Relaxed structures: Sr2MgWO6

Films of Sr2MgWO6 with (100) faces were cut to different thicknesses. Each has the bulk's composition, and bare surfaces. The in-plane lattice was held at the bulk's, and all atoms relaxed.

Sr2MgWO6 (I4/m), relaxed in r2SCAN (VASP):
{"group": "I4/m", "cell": {"a": 5.578, "c": 7.977}, "sites": [["Mg", "2a", 0, 0, 0], ["O", "4e", 0, 0, 0.2583], ["O", "8h", 0.2072, 0.7242, 0.5], ["Sr", "4d", 0, 0.5, 0.25], ["W", "2b", 0, 0, 0.5]]}

The (100) surface of Sr2MgWO6 (I4/m), 5.5 Å film, relaxed in r2SCAN (VASP):
20
Lattice="7.9765 0 0 0 5.5778 0 0 0 18.1224" pbc="T T F"
O 0 3.845 6.493
O 3.988 1.029 6.921
Sr 2.071 5.403 7.329
Sr 5.906 5.403 7.329
O 0 0.954 7.968
W 0 2.845 7.981
Mg 3.988 2.473 8.149
O 1.891 2.737 8.15
O 6.086 2.737 8.15
O 3.988 4.381 8.674
O 0 3.985 9.448
O 2.098 0.052 9.972
O 5.879 0.052 9.972
Mg 0 0.316 9.974
W 3.988 5.521 10.141
O 3.988 1.834 10.154
Sr 1.917 2.964 10.794
Sr 6.059 2.964 10.794
O 0 1.76 11.201
O 3.988 4.521 11.629

The (100) surface of Sr2MgWO6 (I4/m), 5.5 Å film, relaxed in LDA (Quantum ESPRESSO):
20
Lattice="7.8951 0 0 0 5.4847 0 0 0 18.1224" pbc="T T F"
O 0 3.798 6.528
O 3.948 0.969 6.974
Sr 2.047 5.288 7.378
Sr 5.848 5.288 7.378
O 0 0.912 7.951
W 0 2.788 7.997
Mg 3.948 2.417 8.166
O 1.881 2.681 8.181
O 6.015 2.681 8.181
O 3.948 4.302 8.67
O 0 3.925 9.452
O 2.067 0.062 9.942
O 5.828 0.062 9.942
Mg 0 0.325 9.957
W 3.948 5.439 10.125
O 3.948 1.83 10.172
Sr 1.9 2.939 10.744
Sr 5.995 2.939 10.744
O 0 1.773 11.148
O 3.948 4.429 11.594

The (100) surface of Sr2MgWO6 (I4/m), 8.2 Å film, relaxed in r2SCAN (VASP):
30
Lattice="7.9765 0 0 0 5.5778 0 0 0 20.871" pbc="T T F"
O 0 4.202 6.542
O 3.988 1.024 6.552
Sr 2.117 0.036 7.428
Sr 5.859 0.036 7.428
Mg 3.988 2.598 7.654
O 1.905 2.833 7.772
O 6.072 2.833 7.772
W 0 2.967 7.859
O 0 1.11 8.326
O 3.988 4.436 8.852
O 3.988 1.56 9.35
O 0 3.847 9.458
Mg 0 0 10.435
O 2.046 0 10.435
W 3.988 0 10.435
O 5.931 0 10.435
Sr 2.147 2.789 10.435
Sr 5.83 2.789 10.435
O 0 1.731 11.413
O 3.988 4.018 11.521
O 3.988 1.142 12.019
O 0 4.468 12.545
W 0 2.611 13.012
O 1.905 2.745 13.099
O 6.072 2.745 13.099
Mg 3.988 2.979 13.217
Sr 2.117 5.542 13.443
Sr 5.859 5.542 13.443
O 0 1.376 14.329
O 3.988 4.553 14.319

The (100) surface of Sr2MgWO6 (I4/m), 8.2 Å film, relaxed in LDA (Quantum ESPRESSO):
30
Lattice="7.8951 0 0 0 5.4847 0 0 0 20.871" pbc="T T F"
O 3.948 0.956 6.63
O 0 4.181 6.637
Sr 2.093 0.029 7.519
Sr 5.802 0.029 7.519
Mg 3.948 2.56 7.664
O 1.892 2.767 7.808
O 6.003 2.767 7.808
W 0 2.906 7.909
O 0 1.062 8.394
O 3.948 4.359 8.858
O 3.948 1.555 9.364
O 0 3.758 9.505
Mg 0 0 10.435
O 2.02 0 10.435
W 3.948 0 10.435
O 5.875 0 10.435
Sr 2.131 2.742 10.435
Sr 5.764 2.742 10.435
O 0 1.727 11.366
O 3.948 3.929 11.507
O 3.948 1.125 12.013
O 0 4.423 12.477
W 0 2.579 12.962
O 1.892 2.718 13.063
O 6.003 2.718 13.063
Mg 3.948 2.925 13.207
Sr 2.093 5.456 13.352
Sr 5.802 5.456 13.352
O 0 1.304 14.234
O 3.948 4.528 14.241

The (100) surface of Sr2MgWO6 (I4/m), 11.0 Å film, relaxed in r2SCAN (VASP):
40
Lattice="7.9765 0 0 0 5.5778 0 0 0 23.6196" pbc="T T F"
O 0 4.182 6.476
O 3.988 0.996 6.581
Sr 2.097 0.019 7.408
Sr 5.88 0.019 7.408
Mg 3.988 2.573 7.682
O 1.905 2.812 7.742
O 6.072 2.812 7.742
W 0 2.959 7.808
O 0 1.11 8.357
O 3.988 4.438 8.837
O 3.988 1.589 9.408
O 0 3.9 9.354
O 2.056 0.007 10.404
O 5.921 0.007 10.404
Mg 0 0.067 10.375
W 3.988 5.554 10.392
Sr 2.052 2.793 10.496
Sr 5.924 2.793 10.496
O 0 1.702 11.583
O 3.988 4.012 11.56
O 3.988 1.087 12.037
O 0 4.355 12.059
Sr 1.936 5.574 13.124
Sr 6.04 5.574 13.124
Mg 3.988 2.722 13.244
W 0 2.813 13.227
O 1.933 2.782 13.216
O 6.044 2.782 13.216
O 0 1.2 14.211
O 3.988 4.467 14.265
O 0 3.929 14.783
O 3.988 1.679 15.263
W 3.988 5.407 15.811
Mg 0 0.215 15.938
O 2.084 5.554 15.877
O 5.893 5.554 15.877
Sr 1.892 2.77 16.212
Sr 6.085 2.77 16.212
O 0 1.793 17.038
O 3.988 4.185 17.143

The (100) surface of Sr2MgWO6 (I4/m), 11.0 Å film, relaxed in LDA (Quantum ESPRESSO):
40
Lattice="7.8951 0 0 0 5.4847 0 0 0 23.6196" pbc="T T F"
O 0 4.16 6.599
O 3.948 0.942 6.68
Sr 2.078 0.012 7.519
Sr 5.817 0.012 7.519
Mg 3.948 2.538 7.726
O 1.891 2.747 7.814
O 6.004 2.747 7.814
W 0 2.899 7.886
O 0 1.057 8.427
O 3.948 4.363 8.858
O 0 3.8 9.441
O 3.948 1.583 9.455
O 2.027 0.002 10.424
O 5.868 0.002 10.424
Mg 0 0.078 10.381
W 3.948 5.454 10.421
Sr 2.038 2.741 10.515
Sr 5.857 2.741 10.515
O 0 1.698 11.563
O 3.948 3.904 11.553
O 3.948 1.044 12.056
O 0 4.323 12.066
Sr 1.91 0.001 13.104
Sr 5.985 0.001 13.104
O 1.92 2.741 13.196
Mg 3.948 2.665 13.239
O 5.975 2.741 13.196
W 0 2.773 13.199
O 0 1.16 14.165
O 3.948 4.427 14.179
O 0 3.864 14.762
O 3.948 1.685 15.192
W 3.948 5.328 15.734
O 2.056 5.48 15.806
O 5.839 5.48 15.806
Mg 0 0.205 15.893
Sr 1.869 2.731 16.101
Sr 6.026 2.731 16.101
O 0 1.8 16.94
O 3.948 4.067 17.02
